Relaxed structures from a DFT study of Ti on Al's site in AlP (F-43m)

They can include metastable forms, forms that only their symmetry keeps from distorting, and reference structures, such as a clean host or a free molecule. Many lattices were held, and may come from another functional.

A supercell with the defect (31 Al, 32 P and 1 Ti atoms, charge +1), relaxed in r2SCAN:
64
Lattice="0 10.945 0 -10.945 0 0 0 0 10.945" pbc="T T T"
Al -5.472 0.001 0
Ti 0.001 -0.001 0
Al -2.756 2.757 0.023
Al -5.472 5.473 0
Al 0.001 5.473 0
Al -8.187 8.189 0.022
P -9.563 1.382 1.383
P -4.111 1.368 1.369
P -6.84 4.105 1.371
P -1.369 4.11 1.369
P -9.577 6.834 1.369
P -4.106 6.839 1.371
P -6.835 9.576 1.369
P -1.383 9.562 1.384
Al -5.473 2.74 2.739
Al -8.205 5.472 2.739
Al -2.739 5.474 2.739
Al -5.471 8.206 2.739
Al -2.757 0.024 2.757
Al -0.023 2.757 2.756
Al -10.922 8.189 2.757
Al -8.188 10.922 2.756
P -6.84 1.37 4.106
P -1.369 1.368 4.111
P -9.575 4.105 4.106
P -4.106 4.105 4.106
P -6.84 6.839 4.106
P -1.371 6.839 4.106
P -9.577 9.576 4.111
P -4.106 9.574 4.106
Al -5.472 0.001 5.472
Al 0.001 0.001 5.472
Al -8.205 2.74 5.471
Al -2.739 2.74 5.473
Al -5.472 5.473 5.472
Al 0 5.473 5.472
Al -8.205 8.206 5.473
Al -2.739 8.206 5.471
P -9.577 1.368 6.835
P -4.106 1.37 6.84
P -6.84 4.105 6.84
P -1.371 4.105 6.84
P -9.575 6.839 6.84
P -4.106 6.839 6.84
P -6.84 9.574 6.84
P -1.369 9.576 6.835
Al -8.187 0.024 8.187
Al -5.471 2.74 8.205
Al -10.921 2.757 8.188
Al -8.205 5.474 8.205
Al -2.739 5.472 8.205
Al -5.473 8.206 8.205
Al -0.023 8.189 8.187
Al -2.756 10.923 8.188
P -6.835 1.368 9.577
P -1.382 1.382 9.563
P -9.577 4.11 9.577
P -4.106 4.105 9.575
P -6.84 6.839 9.575
P -1.369 6.834 9.577
P -9.563 9.562 9.562
P -4.111 9.576 9.577
Al -8.188 2.757 10.921
Al -2.757 8.189 10.922

A supercell with the defect (107 Al, 108 P and 1 Ti atoms, charge +1), relaxed in r2SCAN:
216
Lattice="0 16.4175 0 -16.4175 0 0 0 0 16.4175" pbc="T T T"
Al -10.933 0 0
Al -5.485 0 0
Al -8.209 2.739 0
Al -2.76 2.76 0.025
Al -5.476 5.476 0.003
Al 0 5.485 0
Al -13.679 8.209 0
Al -8.208 8.209 0
Al -2.739 8.209 0
Al -10.941 10.941 0.003
Al 0 10.932 0
Al -13.658 13.657 0.025
Al -8.209 13.679 0
P -15.035 1.383 1.385
P -9.574 1.369 1.369
P -4.114 1.368 1.369
P -12.311 4.107 1.371
P -6.842 4.106 1.368
P -1.369 4.114 1.369
P -15.049 6.843 1.369
P -9.577 6.841 1.369
P -4.106 6.842 1.368
P -12.312 9.575 1.368
P -6.84 9.577 1.369
P -1.369 9.574 1.369
P -15.049 12.303 1.369
P -9.575 12.311 1.368
P -4.106 12.312 1.371
P -12.304 15.049 1.369
P -6.843 15.048 1.369
P -1.379 15.039 1.379
Al -8.209 0 2.739
Al -10.94 2.737 2.736
Al -5.481 2.743 2.743
Al -13.681 5.478 2.736
Al -8.209 5.475 2.738
Al -2.743 5.481 2.743
Al -10.943 8.208 2.738
Al -5.474 8.21 2.738
Al 0 8.209 2.739
Al -13.675 10.936 2.743
Al -8.208 10.943 2.738
Al -2.736 10.94 2.736
Al -10.936 13.675 2.743
Al -5.478 13.681 2.736
Al -2.758 0.024 2.758
Al -0.025 2.76 2.76
Al -16.393 13.659 2.758
Al -13.658 16.392 2.76
P -12.311 1.371 4.107
P -6.842 1.368 4.106
P -1.369 1.368 4.114
P -15.046 4.107 4.107
P -9.577 4.105 4.105
P -4.106 4.105 4.106
P -12.313 6.84 4.105
P -6.841 6.841 4.105
P -1.368 6.842 4.106
P -15.05 9.575 4.106
P -9.577 9.576 4.105
P -4.105 9.577 4.105
P -12.312 12.312 4.106
P -6.84 12.313 4.105
P -1.371 12.312 4.106
P -15.049 15.048 4.114
P -9.575 15.049 4.106
P -4.106 15.046 4.106
Al -5.476 0.003 5.476
Al 0 0 5.485
Al -13.681 2.737 5.478
Al -8.209 2.738 5.474
Al -2.743 2.743 5.481
Al -10.944 5.474 5.473
Al -5.475 5.475 5.475
Al -0.003 5.476 5.476
Al -13.68 8.208 5.474
Al -8.209 8.209 5.474
Al -2.738 8.21 5.474
Al -16.415 10.942 5.476
Al -10.943 10.943 5.475
Al -5.473 10.944 5.473
Al -13.675 13.675 5.481
Al -8.208 13.68 5.474
Al -2.736 13.681 5.478
Al -10.941 16.414 5.476
P -15.049 1.369 6.843
P -9.577 1.369 6.841
P -4.106 1.368 6.842
P -12.313 4.105 6.84
P -6.841 4.105 6.841
P -1.368 4.106 6.842
P -15.049 6.841 6.841
P -9.577 6.841 6.841
P -4.105 6.841 6.841
P -12.313 9.576 6.841
P -6.841 9.577 6.841
P -1.369 9.577 6.84
P -15.05 12.312 6.842
P -9.577 12.313 6.841
P -4.105 12.313 6.84
P -12.312 15.049 6.842
P -6.84 15.049 6.84
P -1.369 15.048 6.843
Al -13.679 0 8.209
Al -8.208 0 8.208
Al -2.739 0 8.209
Al -10.943 2.738 8.208
Al -5.474 2.738 8.209
Al 0 2.739 8.209
Al -13.679 5.474 8.208
Al -8.209 5.474 8.209
Al -2.738 5.475 8.209
Al -10.944 8.209 8.209
Al -5.474 8.209 8.209
Al 0 8.209 8.208
Al -13.68 10.943 8.209
Al -8.209 10.944 8.209
Al -2.738 10.943 8.208
Al -10.943 13.68 8.209
Al -5.474 13.68 8.208
Al 0 13.679 8.209
P -12.312 1.368 9.575
P -6.841 1.369 9.577
P -1.369 1.369 9.574
P -15.049 4.106 9.575
P -9.577 4.105 9.577
P -4.105 4.105 9.577
P -12.313 6.841 9.577
P -6.841 6.841 9.577
P -1.369 6.841 9.577
P -15.049 9.577 9.577
P -9.577 9.577 9.577
P -4.105 9.576 9.577
P -12.313 12.313 9.577
P -6.841 12.313 9.577
P -1.368 12.311 9.575
P -15.049 15.049 9.574
P -9.577 15.049 9.577
P -4.106 15.049 9.575
Al -10.941 0.003 10.941
Al 0 0 10.933
Al -13.675 2.743 10.937
Al -8.208 2.738 10.943
Al -2.736 2.737 10.94
Al -16.414 5.477 10.941
Al -10.943 5.475 10.943
Al -5.473 5.474 10.944
Al -13.679 8.209 10.943
Al -8.209 8.209 10.944
Al -2.738 8.208 10.943
Al -10.944 10.944 10.944
Al -5.475 10.943 10.943
Al -0.003 10.941 10.941
Al -13.681 13.681 10.939
Al -8.209 13.68 10.943
Al -2.743 13.675 10.936
Al -5.476 16.414 10.941
P -15.049 1.369 12.304
P -9.575 1.368 12.312
P -4.107 1.371 12.311
P -12.312 4.105 12.312
P -6.84 4.105 12.313
P -1.371 4.107 12.311
P -15.049 6.842 12.312
P -9.577 6.841 12.313
P -4.105 6.84 12.313
P -12.313 9.577 12.313
P -6.841 9.576 12.313
P -1.368 9.575 12.312
P -15.046 12.311 12.311
P -9.577 12.313 12.313
P -4.106 12.312 12.312
P -12.311 15.047 12.311
P -6.842 15.049 12.312
P -1.369 15.049 12.304
Al -13.658 0.024 13.658
Al -8.209 0 13.679
Al -10.937 2.743 13.675
Al -5.478 2.737 13.681
Al -16.394 2.76 13.658
Al -13.675 5.481 13.675
Al -8.208 5.474 13.679
Al -2.736 5.478 13.681
Al -10.943 8.209 13.679
Al -5.474 8.208 13.68
Al 0 8.209 13.679
Al -13.681 10.94 13.681
Al -8.209 10.943 13.68
Al -2.743 10.936 13.675
Al -10.939 13.681 13.681
Al -5.481 13.675 13.675
Al -0.025 13.657 13.658
Al -2.76 16.392 13.658
P -12.304 1.369 15.049
P -6.843 1.369 15.049
P -1.385 1.383 15.035
P -15.049 4.113 15.049
P -9.575 4.106 15.049
P -4.107 4.107 15.046
P -12.312 6.842 15.049
P -6.841 6.841 15.049
P -1.369 6.843 15.049
P -15.049 9.574 15.049
P -9.577 9.577 15.049
P -4.106 9.575 15.05
P -12.311 12.311 15.046
P -6.842 12.312 15.05
P -1.369 12.303 15.049
P -15.035 15.032 15.035
P -9.574 15.049 15.049
P -4.114 15.048 15.049
Ti -16.413 0.004 16.413
Al -13.658 2.76 16.394
Al -10.941 5.477 16.414
Al -5.476 10.942 16.415
Al -2.758 13.659 16.393

A supercell with the defect (31 Al, 32 P and 1 Ti atoms, charge +1), relaxed in HSE06 with r2SCAN's correction to the forces for the k-mesh:
64
Lattice="0 10.9393 0 -10.9393 0 0 0 0 10.9393" pbc="T T T"
Al -5.469 0.001 -0.001
Al -2.754 2.756 0.024
Al -5.469 5.47 -0.001
Al 0.001 5.471 0
Al -8.184 8.185 0.024
Ti 0 10.938 0
P -9.561 1.378 1.378
P -4.109 1.367 1.369
P -6.837 4.102 1.37
P -1.368 4.109 1.368
P -9.572 6.83 1.369
P -4.104 6.835 1.37
P -6.831 9.571 1.368
P -1.381 9.558 1.381
Al -5.47 2.739 2.738
Al -8.201 5.469 2.738
Al -2.738 5.471 2.738
Al -5.468 8.201 2.738
Al -2.755 0.024 2.755
Al -0.024 2.756 2.754
Al -10.915 8.184 2.755
Al -8.184 10.915 2.754
P -6.837 1.369 4.103
P -1.369 1.367 4.109
P -9.57 4.102 4.103
P -4.104 4.102 4.104
P -6.837 6.836 4.103
P -1.37 6.835 4.104
P -9.572 9.571 4.109
P -4.104 9.569 4.104
Al -5.469 0.001 5.469
Al 0.001 0.001 5.469
Al -8.2 2.739 5.468
Al -2.738 2.739 5.47
Al -5.469 5.47 5.469
Al 0.001 5.47 5.469
Al -8.2 8.202 5.47
Al -2.738 8.201 5.468
P -9.572 1.368 6.831
P -4.103 1.369 6.837
P -6.837 4.103 6.837
P -1.37 4.102 6.837
P -9.57 6.836 6.837
P -4.103 6.836 6.837
P -6.837 9.569 6.837
P -1.368 9.571 6.831
Al -8.183 0.025 8.183
Al -5.468 2.739 8.2
Al -10.914 2.756 8.183
Al -8.2 5.471 8.2
Al -2.738 5.469 8.201
Al -5.47 8.202 8.201
Al -0.024 8.185 8.184
Al -2.754 10.915 8.184
P -6.831 1.368 9.572
P -1.378 1.378 9.561
P -9.572 4.109 9.572
P -4.103 4.102 9.57
P -6.837 6.836 9.57
P -1.369 6.83 9.572
P -9.561 9.561 9.561
P -4.109 9.571 9.572
Al -8.183 2.756 10.914
Al -2.755 8.184 10.915

A supercell with the defect (31 Al, 32 P and 1 Ti atoms, charge +1), relaxed in PBEsol with r2SCAN's correction to the forces for the k-mesh:
64
Lattice="0 10.9427 0 -10.9427 0 0 0 0 10.9427" pbc="T T T"
Al -5.471 0.001 -0.001
Al -2.754 2.755 0.023
Al -5.47 5.472 0
Al 0.001 5.472 -0.001
Al -8.188 8.188 0.023
P -9.568 1.375 1.379
P -4.111 1.367 1.369
P -6.839 4.104 1.371
P -1.368 4.11 1.368
P -9.576 6.832 1.369
P -4.104 6.839 1.371
P -6.833 9.575 1.368
P -1.371 9.572 1.371
Al -5.471 2.739 2.739
Al -8.204 5.472 2.738
Al -2.739 5.472 2.739
Al -5.471 8.204 2.739
Al -2.753 0.023 2.753
Al -0.023 2.755 2.754
Al -10.92 8.19 2.753
Al -8.188 10.92 2.754
P -6.839 1.37 4.105
P -1.369 1.367 4.111
P -9.572 4.104 4.105
P -4.105 4.104 4.105
P -6.839 6.838 4.105
P -1.371 6.839 4.104
P -9.576 9.574 4.111
P -4.104 9.571 4.104
Al -5.47 0 5.47
Al 0.001 0.001 5.471
Al -8.204 2.739 5.471
Al -2.739 2.739 5.471
Al -5.471 5.472 5.471
Al 0 5.472 5.47
Al -8.204 8.204 5.471
Al -2.739 8.204 5.471
P -9.576 1.367 6.834
P -4.105 1.37 6.839
P -6.839 4.104 6.839
P -1.371 4.104 6.839
P -9.572 6.838 6.839
P -4.105 6.838 6.839
P -6.839 9.571 6.839
P -1.368 9.575 6.833
Al -8.188 0.022 8.188
Al -5.471 2.739 8.204
Al -10.921 2.754 8.188
Al -8.204 5.471 8.204
Al -2.738 5.472 8.204
Al -5.471 8.204 8.204
Al -0.023 8.188 8.188
Al -2.754 10.92 8.188
P -6.834 1.367 9.576
P -1.379 1.374 9.568
P -9.576 4.109 9.576
P -4.105 4.104 9.572
P -6.839 6.838 9.572
P -1.369 6.832 9.576
P -9.568 9.563 9.567
P -4.11 9.574 9.576
Ti -10.938 0.004 10.938
Al -8.188 2.754 10.921
Al -2.753 8.19 10.92
